Relaxed structures: MgIrP

Films of MgIrP with (010) faces were cut to different thicknesses. Each has the bulk's composition, and bare surfaces. Indices refer to the conventional cell of the ordered crystal (P21/c). The in-plane lattice was held at the bulk's, and all atoms relaxed.

MgIrP (P21/c), relaxed in PBEsol:
{"group": "P2_1/c", "cell": {"a": 5.305, "b": 5.161, "c": 7.462, "beta": 116.14}, "sites": [["Ir", "4e", 0.3762, 0.1153, 0.8039], ["Mg", "4e", 0.2115, 0.6101, 0.8846], ["P", "4e", 0.2028, 0.115, 0.0345]]}

The (010) surface of MgIrP (P21/c), 5.2 Å film, relaxed in r2SCAN:
12
Lattice="5.3376 0.0153 0 -2.0102 6.7182 0 0 0 16.7702" pbc="T T F"
P 2.691 3.176 6.432
Mg 1.975 6.061 6.596
Ir -1.046 4.682 6.855
Mg 1.339 0.691 7.488
P 0.73 3.524 7.588
Ir 4.293 2.067 7.796
Ir 0.619 5.419 8.974
P 4.404 0.172 9.182
Mg 3.002 4.058 9.282
Ir 2.628 1.33 9.915
Mg 0.312 2.694 10.174
P -0.983 6.527 10.338

The (010) surface of MgIrP (P21/c), 5.2 Å film, relaxed in PBEsol:
12
Lattice="5.3047 -0.0001 0 -2.0171 6.6993 0 0 0 16.7702" pbc="T T F"
P 2.667 3.163 6.421
Mg 1.926 6.024 6.585
Ir -1.045 4.68 6.882
Mg 1.338 0.693 7.482
P 0.727 3.499 7.602
Ir 4.25 2.039 7.775
Ir 0.589 5.389 8.995
P 4.388 0.149 9.168
Mg 2.982 4.043 9.288
Ir 2.616 1.33 9.888
Mg 0.282 2.674 10.186
P -0.994 6.513 10.349

The (010) surface of MgIrP (P21/c), 7.7 Å film, relaxed in r2SCAN:
18
Lattice="5.3376 0.0153 0 -2.0102 6.7182 0 0 0 19.3505" pbc="T T F"
P 2.766 3.149 6.442
Mg 2.123 6.111 6.559
Ir -0.95 4.671 6.746
Mg 1.451 0.714 7.305
P 0.839 3.59 7.596
Ir 4.475 2.096 7.754
Ir 0.682 5.561 8.859
Mg 3.122 4.175 9.086
P 4.364 0.321 9.173
P -1.037 6.413 10.178
Mg 0.205 2.559 10.265
Ir 2.645 1.173 10.492
Ir -1.147 4.637 11.597
P 2.488 3.144 11.755
Mg 1.877 6.02 12.046
Ir 4.278 2.063 12.605
Mg 1.204 0.623 12.791
P 0.561 3.585 12.908

The (010) surface of MgIrP (P21/c), 7.7 Å film, relaxed in PBEsol:
18
Lattice="5.3047 -0.0001 0 -2.0171 6.6993 0 0 0 19.3505" pbc="T T F"
P 2.71 3.138 6.424
Mg 2.024 6.047 6.563
Ir -0.976 4.665 6.792
Mg 1.445 0.711 7.407
P 0.798 3.552 7.603
Ir 4.377 2.054 7.755
Ir 0.651 5.465 8.949
Mg 3.071 4.097 9.122
P 4.34 0.264 9.155
Mg 0.217 2.602 10.229
P -1.053 6.435 10.196
Ir 2.637 1.234 10.402
Ir -1.089 4.645 11.595
P 2.49 3.147 11.748
Mg 1.842 5.988 11.943
Ir 4.264 2.035 12.559
Mg 1.264 0.653 12.787
P 0.577 3.561 12.927

The (010) surface of MgIrP (P21/c), 10.3 Å film, relaxed in r2SCAN:
24
Lattice="5.3376 0.0153 0 -2.0102 6.7182 0 0 0 21.9308" pbc="T T F"
P 2.686 3.152 6.468
Mg 1.953 5.985 6.562
Ir -1.001 4.679 6.776
Mg 1.379 0.675 7.392
P 0.757 3.585 7.644
Ir 4.369 2.094 7.785
Ir 0.66 5.468 9.045
P 4.348 0.264 9.122
Mg 3.104 4.149 9.104
Mg 0.162 2.589 10.229
P -1.067 6.478 10.242
Ir 2.614 1.284 10.334
Ir -1.06 4.636 11.597
P 2.607 3.127 11.689
Mg 1.826 5.956 11.701
Mg 1.44 0.782 12.827
P 0.674 3.615 12.809
Ir 4.334 2.117 12.885
Ir 0.695 5.446 14.146
P 4.431 0.233 14.287
Mg 3.043 4.041 14.539
Ir 2.673 1.327 15.155
Mg 0.29 2.618 15.368
P -0.988 6.504 15.462

The (010) surface of MgIrP (P21/c), 10.3 Å film, relaxed in PBEsol:
24
Lattice="5.3047 -0.0001 0 -2.0171 6.6993 0 0 0 21.9308" pbc="T T F"
P 2.654 3.138 6.472
Mg 1.897 5.953 6.555
Ir -1.011 4.675 6.803
Mg 1.393 0.688 7.457
P 0.736 3.562 7.658
Ir 4.301 2.066 7.8
P 4.343 0.211 9.111
Mg 3.074 4.12 9.13
Ir 0.632 5.414 9.085
Mg 0.155 2.598 10.233
Ir 2.62 1.302 10.276
P -1.069 6.469 10.271
P 2.592 3.12 11.66
Ir -1.041 4.651 11.655
Mg 1.799 5.948 11.697
Mg 1.431 0.77 12.801
Ir 4.292 2.064 12.846
P 0.682 3.56 12.82
Ir 0.641 5.416 14.131
P 4.397 0.212 14.273
Mg 3.037 4.038 14.473
Ir 2.65 1.326 15.127
Mg 0.253 2.603 15.376
P -1.007 6.488 15.459
